Relaxed structures: Al2S3

In Al2S3, a fraction x of the S atoms was replaced by Te. Every composition used one cell of 10 atoms with 6 of these sites, and the atoms and the lattice relaxed.

Al2S3 (I41md), relaxed in HSE06 (VASP):
{"group": "I4_1md", "cell": {"a": 6.735, "c": 10.613}, "sites": [["Al", "8b", 0, 0.2294, 0.75], ["S", "4a", 0, 0, 0.3844], ["S", "8b", 0, 0.2523, 0.9637]]}

Al4TeS5 (Imm2), relaxed in PBEsol (VASP):
{"group": "Imm2", "cell": {"a": 6.735, "b": 6.997, "c": 10.282}, "sites": [["Al", "4c", 0.2288, 0, 0.0027], ["Al", "4d", 0, 0.2807, 0.7518], ["S", "2b", 0, 0.5, 0.3815], ["S", "4c", 0.248, 0, 0.2242], ["S", "4d", 0, 0.2425, 0.9714], ["Te", "2a", 0, 0, 0.5919]]}

Al4TeS5 (Imm2), relaxed in r2SCAN (VASP):
{"group": "Imm2", "cell": {"a": 6.773, "b": 7.072, "c": 10.369}, "sites": [["Al", "4c", 0.2282, 0, 0.0022], ["Al", "4d", 0, 0.2822, 0.7522], ["S", "2b", 0, 0.5, 0.3851], ["S", "4c", 0.2482, 0.5, 0.7215], ["S", "4d", 0, 0.2383, 0.9691], ["Te", "2a", 0, 0, 0.5981]]}

Al4Te3S3 (Cm), relaxed in PBEsol (VASP):
{"group": "Cm", "cell": {"a": 12.319, "b": 7.213, "c": 7.186, "beta": 121.66}, "sites": [["Al", "2a", 0.0009, 0, 0.783], ["Al", "2a", 0.4994, 0.5, 0.2126], ["Al", "4b", 0.2439, 0.2758, 0.2419], ["S", "2a", 0.2829, 0.5, 0.0529], ["S", "4b", 0.0281, 0.2364, 0.0234], ["Te", "2a", 0.1503, 0, 0.6329], ["Te", "2a", 0.2505, 0.5, 0.5385], ["Te", "2a", 0.3986, 0, 0.3761]]}

Al4Te3S3 (Cm), relaxed in r2SCAN (VASP):
{"group": "Cm", "cell": {"a": 12.49, "b": 7.292, "c": 7.255, "beta": 121.71}, "sites": [["Al", "2a", 0.0013, 0, 0.7859], ["Al", "2a", 0.4992, 0.5, 0.2129], ["Al", "4b", 0.2435, 0.2766, 0.2395], ["S", "2a", 0.2856, 0.5, 0.0586], ["S", "4b", 0.031, 0.2321, 0.0272], ["Te", "2a", 0.1444, 0, 0.63], ["Te", "2a", 0.2546, 0.5, 0.5362], ["Te", "2a", 0.3924, 0, 0.3696]]}

Al4Te5S (Cm), relaxed in PBEsol (VASP):
{"group": "Cm", "cell": {"a": 12.966, "b": 7.56, "c": 7.474, "beta": 120.07}, "sites": [["Al", "2a", 0.2474, 0, 0.9727], ["Al", "2a", 0.2485, 0, 0.5112], ["Al", "4b", 0.0025, 0.2197, 0.005], ["S", "2a", 0.0457, 0, 0.8324], ["Te", "2a", 0.0126, 0, 0.2932], ["Te", "2a", 0.1368, 0.5, 0.1186], ["Te", "2a", 0.3914, 0, 0.3659], ["Te", "4b", 0.2696, 0.2645, 0.7613]]}

Al4Te5S (Cm), relaxed in r2SCAN (VASP):
{"group": "Cm", "cell": {"a": 13.228, "b": 7.62, "c": 7.579, "beta": 120.29}, "sites": [["Al", "2a", 0.2521, 0.5, 0.4868], ["Al", "2a", 0.254, 0.5, 0.0266], ["Al", "4b", 0.4971, 0.2807, 0.9979], ["S", "2a", 0.4523, 0.5, 0.1637], ["Te", "2a", 0.116, 0.5, 0.6366], ["Te", "2a", 0.3681, 0, 0.8864], ["Te", "2a", 0.4834, 0.5, 0.7108], ["Te", "4b", 0.2267, 0.2402, 0.2334]]}

Al2Te3 (I41md), relaxed in HSE06 (VASP):
{"group": "I4_1md", "cell": {"a": 7.735, "c": 11.976}, "sites": [["Al", "8b", 0, 0.2295, 0.7495], ["Te", "4a", 0, 0, 0.3739], ["Te", "8b", 0, 0.246, 0.9694]]}
